Relaxed structures: CdZn5Te6

One point defect at a time was put into CdZn5Te6: Te vacancy (site 1 of 4); Te vacancy (site 3 of 4). The perfect cell has 24 atoms. Its lattice was held, and the atoms relaxed.

CdZn5Te6 (R3), relaxed in HSE06:
{"group": "R3", "cell": {"a": 7.599, "c": 21.603}, "sites": [["Cd", "3a", 0, 0, 0.5004], ["Te", "3a", 0, 0, 0.0438], ["Te", "3a", 0, 0, 0.3704], ["Te", "3a", 0, 0, 0.7067], ["Te", "9b", 0.0026, 0.652, 0.5433], ["Zn", "3a", 0, 0, 0.1678], ["Zn", "3a", 0, 0, 0.8307], ["Zn", "9b", 0.0002, 0.6706, 0.0001]]}

A neutral Te vacancy (site 1 of 4) in CdZn5Te6 (R3), 24-atom cell, relaxed in HSE06:
23
Lattice="-7.5988 0 0 3.7994 -6.5807 0 0 4.3872 14.4021" pbc="T T T"
Zn -2.653 -4.268 0.001
Zn -6.408 -2.009 0.003
Te -3.842 -1.972 0.695
Te -0.168 0.149 0.821
Te -0.104 -4.207 0.914
Cd -3.807 -2.11 3.537
Zn -0.065 0.06 3.52
Zn -0.041 -4.325 3.599
Te -2.53 -4.446 4.521
Te 1.128 -2.122 4.514
Te -2.494 0.165 4.561
Zn 1.197 -2.096 7.196
Zn -2.397 -0.008 7.241
Zn -6.355 2.053 7.212
Te -3.777 -2.219 8.005
Te -3.788 2.173 8.071
Te 0.037 -0.048 8.335
Zn -3.268 -2.148 10.563
Zn -4.134 1.743 10.623
Cd 0.543 -0.911 11.618
Te -2.509 0.039 11.721
Te -6.433 2.197 11.724
Zn 1.128 -1.915 14.087

A neutral Te vacancy (site 1 of 4) in CdZn5Te6 (R3), 24-atom cell, relaxed in PBEsol:
23
Lattice="-7.4964 0 0 3.7482 -6.492 0 0 4.328 14.2394" pbc="T T T"
Te -3.786 -1.934 0.673
Te -0.177 0.153 0.8
Te -0.099 -4.158 0.899
Cd -3.748 -2.079 3.491
Zn -0.069 0.06 3.465
Zn -0.039 -4.278 3.557
Te -2.495 -4.395 4.48
Te 1.107 -2.092 4.456
Te -2.453 0.166 4.532
Zn 1.18 -2.068 7.107
Zn -6.265 2.023 7.147
Zn -2.365 -0.012 7.187
Te -3.735 -2.194 7.916
Te -3.732 2.149 7.987
Te 0.044 -0.055 8.285
Zn -3.261 -2.106 10.464
Zn -4.076 1.755 10.527
Cd 0.564 -0.936 11.436
Te -2.438 0.055 11.585
Te -6.382 2.147 11.593
Zn 1.11 -1.882 13.891
Zn -2.615 0.122 14.23
Zn -6.327 2.347 14.237

A neutral Te vacancy (site 1 of 4) in CdZn5Te6 (R3), 24-atom cell, relaxed in r2SCAN:
23
Lattice="-7.5598 0 0 3.7799 -6.547 0 0 4.3647 14.3629" pbc="T T T"
Zn -6.379 -1.995 -0.001
Te -3.822 -1.956 0.681
Te -0.17 0.152 0.82
Te -0.103 -4.187 0.91
Cd -3.783 -2.1 3.521
Zn -0.065 0.06 3.508
Zn -0.039 -4.308 3.586
Te -2.511 -4.433 4.516
Te 1.115 -2.113 4.501
Te -2.475 0.17 4.559
Zn 1.189 -2.087 7.17
Zn -2.387 -0.006 7.231
Zn -6.318 2.042 7.198
Te -3.762 -2.208 7.984
Te -3.767 2.165 8.06
Te 0.04 -0.051 8.318
Zn -3.261 -2.128 10.535
Zn -4.12 1.746 10.603
Cd 0.565 -0.94 11.576
Te -2.497 0.045 11.69
Te -6.413 2.19 11.694
Zn 1.122 -1.899 14.032
Zn -2.64 0.12 14.359

A neutral Te vacancy (site 3 of 4) in CdZn5Te6 (R3), 24-atom cell, relaxed in HSE06:
23
Lattice="-7.5988 0 0 3.7994 -6.5807 0 0 4.3872 14.4021" pbc="T T T"
Te -3.804 -2.043 0.846
Te -0.14 0.065 0.995
Zn 0.827 -5.856 1.189
Zn 0.152 -4.678 3.298
Cd -3.744 -2.368 3.672
Zn 0.114 -0.121 3.68
Te 1.17 -2.43 4.428
Te -2.288 -4.63 4.474
Te -2.377 -0.079 4.614
Zn 1.261 -2.306 7.108
Zn -6.243 2.113 7.157
Zn -2.497 -0.066 7.265
Te -3.798 -2.286 8.016
Te 0.064 -0.076 8.008
Te -3.758 2.136 8.127
Zn -3.966 -2.195 10.692
Cd 0.069 -0.126 10.841
Zn -3.754 2.325 10.794
Te -2.694 -0.004 11.625
Te -6.305 2.337 11.64
Te 1.341 -2.3 11.953
Zn -3.269 0.047 14.145
Zn -6.1 2.855 14.163

A neutral Te vacancy (site 3 of 4) in CdZn5Te6 (R3), 24-atom cell, relaxed in PBEsol:
23
Lattice="-7.4964 0 0 3.7482 -6.492 0 0 4.328 14.2394" pbc="T T T"
Te -3.739 -2.001 0.831
Te -0.165 0.059 0.994
Zn 0.814 -5.791 1.163
Zn 0.152 -4.624 3.217
Cd -3.688 -2.337 3.63
Zn 0.111 -0.119 3.64
Te -2.237 -4.575 4.424
Te 1.142 -2.411 4.362
Te -2.348 -0.061 4.565
Zn 1.24 -2.277 7.008
Zn -6.154 2.092 7.076
Zn -2.47 -0.056 7.191
Te -3.755 -2.252 7.923
Te 0.065 -0.076 7.908
Te -3.706 2.118 8.055
Zn -3.924 -2.161 10.57
Cd 0.081 -0.139 10.717
Zn -3.699 2.307 10.694
Te -2.657 -0.004 11.481
Te -6.223 2.312 11.501
Te 1.335 -2.272 11.885
Zn -3.22 0.038 13.981
Zn -6.026 2.812 14.005

A neutral Te vacancy (site 3 of 4) in CdZn5Te6 (R3), 24-atom cell, relaxed in r2SCAN:
23
Lattice="-7.5598 0 0 3.7799 -6.547 0 0 4.3647 14.3629" pbc="T T T"
Te -3.797 -2.021 0.848
Te -0.147 0.078 1.003
Zn 0.827 -5.845 1.205
Zn 0.156 -4.663 3.253
Cd -3.722 -2.36 3.675
Zn 0.113 -0.123 3.676
Te 1.151 -2.428 4.411
Te -2.259 -4.62 4.461
Te -2.362 -0.066 4.607
Zn 1.253 -2.298 7.08
Zn -6.205 2.104 7.131
Zn -2.485 -0.061 7.246
Te -3.778 -2.274 7.99
Te 0.066 -0.076 7.976
Te -3.738 2.127 8.114
Zn -3.944 -2.184 10.655
Cd 0.072 -0.129 10.806
Zn -3.734 2.313 10.769
Te -2.686 -0.004 11.598
Te -6.271 2.332 11.613
Te 1.343 -2.297 11.925
Zn -3.261 0.057 14.105
Zn -6.079 2.855 14.122
